Relaxed structures: YN

A uniaxial stress strained YN along [110]. Positive strain is tensile. The atoms and the rest of the lattice relaxed, so that the only stress is the imposed one.

YN (Fm-3m), -1.5% uniaxial strain along [110], relaxed in PBEsol (ABINIT):
{"group": "Immm", "cell": {"a": 3.383, "b": 3.446, "c": 4.87}, "sites": [["N", "2c", 0, 0, 0.5], ["Y", "2a", 0, 0, 0]]}

YN (Fm-3m), -3% uniaxial strain along [110], relaxed in PBEsol (ABINIT):
{"group": "Immm", "cell": {"a": 3.331, "b": 3.459, "c": 4.882}, "sites": [["N", "2c", 0, 0, 0.5], ["Y", "2a", 0, 0, 0]]}

YN (Fm-3m), -4.5% uniaxial strain along [110], relaxed in PBEsol (ABINIT):
{"group": "Immm", "cell": {"a": 3.28, "b": 3.474, "c": 4.892}, "sites": [["N", "2c", 0, 0, 0.5], ["Y", "2a", 0, 0, 0]]}

YN (Fm-3m), -4.5% uniaxial strain along [110], other dimensions held, relaxed in PBEsol (ABINIT):
{"group": "Immm", "cell": {"a": 3.28, "b": 3.434, "c": 4.856}, "sites": [["N", "2c", 0, 0, 0.5], ["Y", "2a", 0, 0, 0]]}
